Computed properties of Hf3CN2 (I4/mmm)

The starting structure is that of HfN (Fm-3m), with 1/3 of the N replaced by C in one ordered arrangement.

We optimised the atoms and lattice with plane-wave PBE in VASP, keeping the symmetry. For comparison we relaxed it with the machine-learned potential PET-OMAD-S.

Computing times, on virtual CPUs of a shared server
Method | k-points | One run
PBE (VASP) | 11×11×11 | 2.6 min on 1 CPU
PET-OMAD-S | n/a | under 1 s on 1 CPU
One run is the wall time to compute the 6-atom cell from scratch, at fixed geometry with those k-points, plus any analysis of its bands, orbitals and charges, which differs between methods.

The density of states is a broadened average over interpolated bands, and can be 20% or more from the value at the Fermi level itself. The formation energy's elemental references include diamond-cubic C.

Tetragonal, I4/mmm (No. 139), with a = 3.227 Å, c = 13.790 Å
C 2b (0, 0, 1/2)
N 4e (0, 0, 0.1691)
Hf 2a (0, 0, 0), 4e (0, 0, 0.3366)

At 0 K, PBE finds no imaginary vibration at the zone centre.

Formation energy (eV/atom): PBE gives −1.560, PET-OMAD-S gives −1.686
Volume per atom (Å³): PBE gives 11.96, PET-OMAD-S gives 11.65
Bulk modulus (GPa): PET-OMAD-S gives 252
Density of states at E_F (states/eV per atom): PBE gives 0.23
Highest phonon at Γ (cm⁻¹): PBE gives 568, PET-OMAD-S gives 600

It has no band gap in PBE, and the states at the Fermi level are mainly Hf d.